Relaxed structures: CsLiI2

One point defect at a time was put into CsLiI2: Li vacancy; I vacancy (site 1 of 2); Cs vacancy. The perfect cell has 32 atoms. Its lattice was held, and the atoms relaxed.

CsLiI2 (Immm), relaxed in r2SCAN (VASP):
{"group": "Immm", "cell": {"a": 4.739, "b": 8.317, "c": 17.464}, "sites": [["Cs", "4i", 0, 0, 0.3636], ["I", "4g", 0, 0.2552, 0], ["I", "4j", 0, 0.5, 0.3124], ["Li", "4i", 0, 0, 0.0999]]}

CsLiI2 (Immm), relaxed in PBEsol (GPAW):
{"group": "Immm", "cell": {"a": 4.688, "b": 8.185, "c": 17.159}, "sites": [["Cs", "4i", 0, 0, 0.3633], ["I", "4g", 0, 0.2597, 0], ["I", "4j", 0, 0.5, 0.3115], ["Li", "4i", 0, 0, 0.0997]]}

A neutral Cs vacancy in CsLiI2 (Immm), 32-atom cell, spin-polarized, relaxed in r2SCAN (VASP):
31
Lattice="9.478 0 0 -4.739 -8.3171 0 4.739 0 -17.4639" pbc="T T T"
I 4.732 -6.223 -17.438
I 9.485 -6.223 -17.438
I 4.732 -2.126 -17.43
I 9.485 -2.126 -17.43
Li 4.737 -0.013 -15.664
Li 9.48 -0.013 -15.664
Cs 2.369 -4.173 -15.071
Cs 7.108 -4.174 -15.137
I 7.108 -0.006 -14.156
I 11.847 -0.014 -14.154
I 4.74 -4.151 -12.018
I 9.477 -4.151 -12.018
Cs 0.001 -8.301 -11.11
Cs 4.738 -8.301 -11.11
Li 2.37 -4.143 -10.491
Li 7.108 -4.147 -10.496
I 7.108 -6.283 -8.757
I 7.108 -2.007 -8.761
I 2.369 -6.268 -8.734
I 2.37 -2.015 -8.739
Li 7.108 -4.144 -6.973
Li 2.369 -4.137 -6.918
Cs 0.001 -8.303 -6.295
Cs 4.738 -8.303 -6.295
I -0.021 -4.144 -5.528
I 4.76 -4.144 -5.528
I -2.369 -8.106 -3.272
I 7.108 -0.245 -3.273
Cs 7.108 -4.169 -2.457
Li 4.74 -0.022 -1.805
Li 9.477 -0.022 -1.805

A neutral Cs vacancy in CsLiI2 (Immm), 32-atom cell, spin-polarized, relaxed in PBEsol (GPAW) (doubtful):
31
Lattice="9.3758 0 0 -4.6879 -8.1853 0 4.6879 0 -17.1585" pbc="T T T"
I 4.685 -6.077 -17.125
I 9.379 -6.077 -17.125
I 4.686 -2.11 -17.125
I 9.378 -2.11 -17.125
Li 4.688 -0.001 -15.366
Li 9.376 -0.001 -15.366
Cs 7.032 -4.093 -14.887
Cs 2.344 -4.093 -14.821
I 7.032 -8.184 -13.873
I 7.032 -0.004 -13.873
I 4.684 -4.092 -11.834
I 9.379 -4.092 -11.834
Cs 4.688 0.001 -10.912
Cs 9.376 0.001 -10.912
Li 2.344 -4.092 -10.317
Li 7.032 -4.092 -10.338
I 2.344 -6.214 -8.575
I 7.032 -6.229 -8.614
I 2.344 -1.97 -8.575
I 7.032 -1.954 -8.614
Li 7.032 -4.092 -6.85
Li 2.344 -4.092 -6.765
Cs 0 -8.184 -6.186
Cs 4.688 -8.184 -6.186
I -0.03 -4.092 -5.408
I 4.717 -4.092 -5.408
I -2.344 -7.909 -3.25
I 7.032 -0.278 -3.25
Cs 7.032 -4.092 -2.406
Li 4.688 -0.001 -1.793
Li 9.376 -0.001 -1.793
